Relaxed structures: AuRhO2

One point defect at a time was put into AuRhO2: Au-on-Rh antisite; O interstitial; Au interstitial. The perfect cell has 32 atoms. Its lattice was held, and the atoms relaxed.

A neutral Au-on-Rh antisite in AuRhO2 (P63/mmc), 32-atom cell, spin-polarized, relaxed in r2SCAN:
{"group": "P-3m1", "cell": {"a": 6.191, "c": 12.243}, "sites": [["Au", "1a", 0, 0, 0], ["Au", "2d", "1/3", "2/3", 0.7498], ["Au", "6i", 0.1703, 0.3405, 0.2524], ["O", "2d", "1/3", "2/3", 0.5814], ["O", "2d", "1/3", "2/3", 0.918], ["O", "6i", 0.1664, 0.3329, 0.4195], ["O", "6i", 0.1775, 0.3549, 0.086], ["Rh", "1b", 0, 0, 0.5], ["Rh", "3e", 0, 0.5, 0], ["Rh", "3f", 0, 0.5, 0.5]]}

A neutral Au-on-Rh antisite in AuRhO2 (P63/mmc), 32-atom cell, spin-polarized, relaxed in PBEsol (doubtful):
{"group": "P-3m1", "cell": {"a": 6.137, "c": 12.212}, "sites": [["Au", "1a", 0, 0, 0], ["Au", "2d", "1/3", "2/3", 0.7498], ["Au", "6i", 0.1725, 0.345, 0.2529], ["O", "2d", "1/3", "2/3", 0.5814], ["O", "2d", "1/3", "2/3", 0.9182], ["O", "6i", 0.1663, 0.3327, 0.4199], ["O", "6i", 0.1776, 0.3553, 0.0866], ["Rh", "1b", 0, 0, 0.5], ["Rh", "3e", 0, 0.5, 0], ["Rh", "3f", 0, 0.5, 0.5]]}

A neutral Au-on-Rh antisite in AuRhO2 (P63/mmc), 32-atom cell, spin-polarized, relaxed in r2SCAN+D3(BJ):
{"group": "P-3m1", "cell": {"a": 6.163, "c": 12.229}, "sites": [["Au", "1a", 0, 0, 0], ["Au", "2d", "1/3", "2/3", 0.7498], ["Au", "6i", 0.1701, 0.3401, 0.2524], ["O", "2d", "1/3", "2/3", 0.5817], ["O", "2d", "1/3", "2/3", 0.9178], ["O", "6i", 0.1664, 0.3328, 0.4193], ["O", "6i", 0.1774, 0.3548, 0.0863], ["Rh", "1b", 0, 0, 0.5], ["Rh", "3e", 0, 0.5, 0], ["Rh", "3f", 0, 0.5, 0.5]]}

A neutral O interstitial in AuRhO2 (P63/mmc), 32-atom cell, relaxed in r2SCAN:
{"group": "P-6m2", "cell": {"a": 6.191, "c": 12.243}, "sites": [["Au", "1b", 0, 0, 0.5], ["Au", "1c", "1/3", "2/3", 0], ["Au", "3j", 0.29, 0.145, 0], ["Au", "3k", 0.5013, 0.0026, 0.5], ["O", "1e", "2/3", "1/3", 0], ["O", "2g", 0, 0, 0.3334], ["O", "2h", "1/3", "2/3", 0.169], ["O", "6n", 0.3242, 0.1621, 0.1716], ["O", "6n", 0.5012, 0.0025, 0.3321], ["Rh", "2i", "2/3", "1/3", 0.2486], ["Rh", "6n", 0.1663, 0.3327, 0.2521]]}

A neutral O interstitial in AuRhO2 (P63/mmc), 32-atom cell, relaxed in PBEsol:
{"group": "P-6m2", "cell": {"a": 6.137, "c": 12.212}, "sites": [["Au", "1b", 0, 0, 0.5], ["Au", "1c", "1/3", "2/3", 0], ["Au", "3j", 0.2897, 0.1449, 0], ["Au", "3k", 0.5013, 0.0025, 0.5], ["O", "1e", "2/3", "1/3", 0], ["O", "2g", 0, 0, 0.3335], ["O", "2h", "1/3", "2/3", 0.1694], ["O", "6n", 0.3248, 0.1624, 0.1725], ["O", "6n", 0.5011, 0.0023, 0.3322], ["Rh", "2i", "2/3", "1/3", 0.2489], ["Rh", "6n", 0.1665, 0.333, 0.2523]]}

A neutral O interstitial in AuRhO2 (P63/mmc), 32-atom cell, relaxed in r2SCAN+D3(BJ):
{"group": "P-6m2", "cell": {"a": 6.163, "c": 12.229}, "sites": [["Au", "1b", 0, 0, 0.5], ["Au", "1c", "1/3", "2/3", 0], ["Au", "3j", 0.2899, 0.1449, 0], ["Au", "3k", 0.5013, 0.0025, 0.5], ["O", "1e", "2/3", "1/3", 0], ["O", "2g", 0, 0, 0.3336], ["O", "2h", "1/3", "2/3", 0.1687], ["O", "6n", 0.3243, 0.1621, 0.1712], ["O", "6n", 0.5012, 0.0025, 0.3323], ["Rh", "2i", "2/3", "1/3", 0.2486], ["Rh", "6n", 0.1664, 0.3328, 0.2521]]}

A neutral Au interstitial in AuRhO2 (P63/mmc), 32-atom cell, relaxed in r2SCAN:
33
Lattice="6.1914 0 0 -3.0957 5.3619 0 0 0 12.2431" pbc="T T T"
O -0.036 1.842 0.785
O 3.02 1.846 0.833
O -1.587 4.549 0.899
O 1.461 4.522 0.917
Au 4.682 1.633 2.383
Au 1.241 4.518 3.044
Au -1.437 4.573 2.988
Au 0.823 1.709 3.213
Au 3.007 2.834 3.703
O -1.592 4.385 5.173
O 1.413 4.374 5.197
O -0.097 1.656 5.293
O 3.005 1.596 5.386
Rh 1.44 2.536 6.25
Rh 4.565 2.537 6.229
Rh -0.093 5.213 6.227
Rh 3.005 5.239 6.18
O 1.437 0.75 7.187
O 4.573 0.755 7.183
O -0.096 3.431 7.173
O 3.006 3.458 7.168
Au 1.462 0.849 9.188
Au 4.579 0.85 9.182
Au -0.076 3.541 9.179
Au 3.013 3.555 9.176
O 4.586 0.947 11.181
O 1.486 0.95 11.187
O -0.053 3.648 11.181
O 3.027 3.647 11.189
Rh 4.58 2.754 12.103
Rh 3.033 0.071 12.152
Rh 6.136 0.061 12.157
Rh 1.495 2.749 12.152

A neutral Au interstitial in AuRhO2 (P63/mmc), 32-atom cell, relaxed in PBEsol:
33
Lattice="6.1369 0 0 -3.0685 5.3148 0 0 0 12.2117" pbc="T T T"
O -0.043 1.812 0.782
O 2.969 1.819 0.819
O -1.591 4.502 0.87
O 1.439 4.475 0.877
Au 4.583 1.66 2.364
Au -1.439 4.532 2.976
Au 1.207 4.5 3.018
Au 0.764 1.698 3.203
Au 2.935 2.825 3.734
O -1.555 4.345 5.188
O 1.428 4.342 5.216
O -0.064 1.642 5.287
O 3.013 1.581 5.388
Rh 1.458 2.521 6.24
Rh 4.552 2.52 6.215
Rh -0.065 5.168 6.223
Rh 3.007 5.194 6.175
O 1.453 0.749 7.174
O 4.56 0.752 7.17
O -0.068 3.403 7.159
O 3.009 3.43 7.156
Au 1.457 0.842 9.163
Au 4.545 0.843 9.159
Au -0.071 3.504 9.155
Au 2.994 3.52 9.153
O 4.531 0.933 11.148
O -0.068 3.606 11.147
O 1.459 0.937 11.152
O 2.987 3.604 11.153
Rh 2.991 0.061 12.107
Rh 6.067 0.05 12.114
Rh 1.466 2.717 12.112
Rh 4.526 2.721 12.068

A neutral Au interstitial in AuRhO2 (P63/mmc), 32-atom cell, relaxed in r2SCAN+D3(BJ):
33
Lattice="6.1627 0 0 -3.0814 5.3371 0 0 0 12.2294" pbc="T T T"
O -0.031 1.851 0.791
O 3.007 1.854 0.84
O -1.576 4.543 0.902
O 1.46 4.516 0.92
Au 4.659 1.636 2.382
Au 1.236 4.503 3.039
Au -1.428 4.559 2.984
Au 0.825 1.71 3.202
Au 2.998 2.829 3.713
O -1.587 4.35 5.162
O 1.402 4.337 5.188
O -0.102 1.628 5.277
O 2.985 1.565 5.371
Rh 1.428 2.505 6.24
Rh 4.538 2.506 6.219
Rh -0.097 5.169 6.221
Rh 2.986 5.196 6.172
O 1.426 0.728 7.182
O 4.547 0.734 7.178
O -0.101 3.394 7.169
O 2.987 3.422 7.163
Au 1.455 0.844 9.178
Au 4.557 0.845 9.172
Au -0.076 3.522 9.168
Au 2.999 3.535 9.166
O 1.483 0.962 11.172
O 4.569 0.959 11.167
O -0.049 3.648 11.165
O 3.017 3.646 11.172
Rh 3.024 0.087 12.139
Rh 6.112 0.077 12.144
Rh 1.492 2.753 12.139
Rh 4.563 2.758 12.091
